Sr2GeO2S2 (C2/m)

This crystal was modelled from Sr2SnO2S2 (C2/m) by replacing Sn by Ge.

Structure relaxed by r2SCAN in the program VASP. Also run on that structure: the hybrid HSE06 (VASP). Relaxed separately: PBEsol (VASP).

Computing times, on virtual CPUs of a shared Intel Xeon server
Method | k-points | One run
r2SCAN (VASP) | 6×6×6 | 6 min on 1 CPU
PBEsol (VASP) | 6×6×6 | 3.5 min on 1 CPU
HLE17 (VASP) | 6×6×6 | 19 min on 1 CPU
mBJ (VASP) | 6×6×6 | 6.6 min on 1 CPU
HSE06 (VASP) | 4×4×4 | 4.9 min on 16 CPUs
HSE12s (VASP) | 4×4×4 | 5.4 min on 16 CPUs
HSE06+BSE (VASP) | 7×7×7 | 82 min on 16 CPUs
One run is the wall time to compute the 7-atom cell from scratch, at fixed geometry with those k-points, plus any analysis of its bands, orbitals and charges, which differs between methods. The time of a method with +BSE in its name includes its semilocal bands and screening, but not the run whose gap it borrows.

A machine-learned potential finds that this structure, once disturbed, distorts and gains at least 112 meV per atom. The formation energy's elemental references include the S8 molecule.

data_Sr2GeO2S2
_symmetry_space_group_name_H-M 'C2/m'
_symmetry_Int_Tables_number 12
_cell_length_a 11.517
_cell_length_b 3.757
_cell_length_c 6.926
_cell_angle_alpha 90
_cell_angle_beta 120.22
_cell_angle_gamma 90
loop_
_atom_site_label
_atom_site_fract_x
_atom_site_fract_y
_atom_site_fract_z
O1 0.171 0 0.0705
S1 0.5493 0 0.2887
Sr1 0.1857 0 0.7207
Ge1 0 0 0

Sr has 3 O at 2.44 to 2.51 Å; Ge has 2 O at 1.77 and 4 S at 2.59 Å.

Property | Method and value
Band gap (eV) | r2SCAN gives 2.67, HSE06 gives 3.36, PBEsol gives 2.15
Formation energy (eV/atom) | r2SCAN gives −2.083, PBEsol gives −1.940
Volume per atom (Å³) | r2SCAN gives 18.50, PBEsol gives 18.08
Bulk modulus (GPa) | r2SCAN gives 72, PBEsol gives 71
Long-wavelength refractive index | PBEsol gives 2.37
Shear modulus (GPa) | r2SCAN gives 38, PBEsol gives 37

In r2SCAN the gap is indirect; the valence edge is mainly S p. Excitons were added by the Bethe-Salpeter equation (HSE06+BSE, in VASP), on r2SCAN bands moved rigidly to the gap of HSE06. In tests, such excitons' binding energies lay 10 to 90% above those of published calculations. The ions are held still. In a polar crystal their screening weakens the real binding, at times severalfold if it is well under 1 eV. The equation's k-mesh and limited bands can put its refractive index 5% off, or 10% near the absorption edge. HSE06's gap is often 1 to 3 eV too narrow in a wide-gap crystal, and about 1 eV in a thin film, which puts the excitons too low by as much, and an index up to 15% too high. In HSE06+BSE, the lowest direct exciton's binding energy is 0.66 eV, the lowest bright exciton's energy is 3.08 eV and the mean refractive index at 589 nm is 2.50. The binding energy counts from the smallest direct gap, and that exciton is dark or weak.

At 0 K, PBEsol finds it unstable, with imaginary vibration at the zone centre (down to 123i cm⁻¹).